Relaxed structures: Zr3CuN

In Zr3CuN, a fraction x of the N atoms was replaced by P. Every composition used one cell of 10 atoms with 2 of these sites, and the atoms and the lattice relaxed.

Zr3CuN (Cmcm), relaxed in r2SCAN:
{"group": "Cmcm", "cell": {"a": 3.332, "b": 11.221, "c": 8.861}, "sites": [["Cu", "4c", 0, 0.249, 0.25], ["N", "4a", 0, 0, 0], ["Zr", "4c", 0, 0.0581, 0.75], ["Zr", "8f", 0, 0.3715, 0.5549]]}

Zr6Cu2PN (C2/m), relaxed in PBEsol:
{"group": "C2/m", "cell": {"a": 11.154, "b": 3.429, "c": 9.172, "beta": 90.05}, "sites": [["Cu", "4i", 0.2487, 0.5, 0.7332], ["N", "2c", 0, 0, 0.5], ["P", "2a", 0, 0, 0], ["Zr", "4i", 0.0605, 0, 0.7323], ["Zr", "4i", 0.1273, 0.5, 0.4473], ["Zr", "4i", 0.1498, 0.5, 0.0755]]}

Zr6Cu2PN (C2/m), relaxed in HSE06:
{"group": "C2/m", "cell": {"a": 11.314, "b": 3.453, "c": 9.227, "beta": 90.44}, "sites": [["Cu", "4i", 0.2496, 0.5, 0.7329], ["N", "2c", 0, 0, 0.5], ["P", "2a", 0, 0, 0], ["Zr", "4i", 0.0608, 0, 0.733], ["Zr", "4i", 0.1247, 0.5, 0.4477], ["Zr", "4i", 0.1467, 0.5, 0.0756]]}

Zr3CuP (Cmcm), relaxed in r2SCAN:
{"group": "Cmcm", "cell": {"a": 3.656, "b": 11.296, "c": 9.524}, "sites": [["Cu", "4c", 0, 0.2462, 0.25], ["P", "4a", 0, 0, 0], ["Zr", "4c", 0, 0.0759, 0.75], ["Zr", "8f", 0, 0.3554, 0.5698]]}
